Computed properties of RaSrF2 (R-3m)

RaSrF2 was built from BaSrF2 (R-3m) by replacing Ba by Ca, then replacing Ca by Ra.

How was it computed?
The geometry is from r2SCAN (our DFT code, 540 eV cutoff) under symmetry constraints. Values from the hybrid HSE06 (our DFT code), PBEsol (our DFT code) and the machine-learned potential PET-MAD-S 1.6 follow a separate relaxation.

Computing times, on virtual CPUs of a shared AMD EPYC server
Method | k-points | One run
r2SCAN (our DFT code) | 9×9×5 | 97 s on 1 CPU
r2SCAN (VASP) | 9×9×5 | not given
PBEsol (our DFT code) | 9×9×5 | 69 s on 1 CPU
r2SCAN+rVV10 (our DFT code) | 9×9×5 | 67 s on 1 CPU
HSE06 (our DFT code) | 7×7×4 | 2.2 min on 4 CPUs
PET-MAD-S 1.6 | n/a | under 1 s on 1 CPU
One run is the wall time to compute the 4-atom cell from scratch, at fixed geometry with those k-points, plus any analysis of its bands, orbitals and charges, which differs between methods.

The Fermi velocity is from interpolated bands, which at times puts it 10 to 20% too low. HSE06 tends to make a metal's bands too wide and its moments too large, so a GGA is often nearer to measurement. The density of states is a broadened average over interpolated bands, and can be 20% or more from the value at the Fermi level itself.

What does the calculation predict?
Property | r2SCAN | HSE06 | PBEsol | PET-MAD-S 1.6
Formation energy (eV/atom) | −3.047 | −2.909 | −2.821 | −3.092
Volume per atom (Å³) | 30.25 | 30.50 | 29.26 | 30.89
Bulk modulus (GPa) | n/a | 32 | 35 | 39
Density of states at E_F (states/eV per atom) | 0.24 | 0.19 | 0.29 | n/a
Shear modulus (GPa) | n/a | 15 | 15 | 19
Debye temperature from elasticity (K) | n/a | 189 | 187 | 212
Highest phonon at Γ (cm⁻¹) | 281 | 275 | 280 | 262
Mean Fermi velocity (10⁵ m/s) | 2.9 | 3.2 | 2.8 | n/a

It has no band gap in r2SCAN. It has none in HSE06 either.

What is known of its stability?
At 0 K, r2SCAN finds no imaginary vibration at the zone centre.

Where are the atoms?
The crystal is trigonal (R-3m). Its primitive cell in extended XYZ format, in Å:
4
Lattice="2.2902 3.9668 -0.0001 -2.2902 3.9668 -0.0001 0 -2.6444 6.6604" pbc="T T T"
F 0 2.645 0.906
F 0 2.645 5.754
Sr 0 2.645 3.33
Ra 0 0 0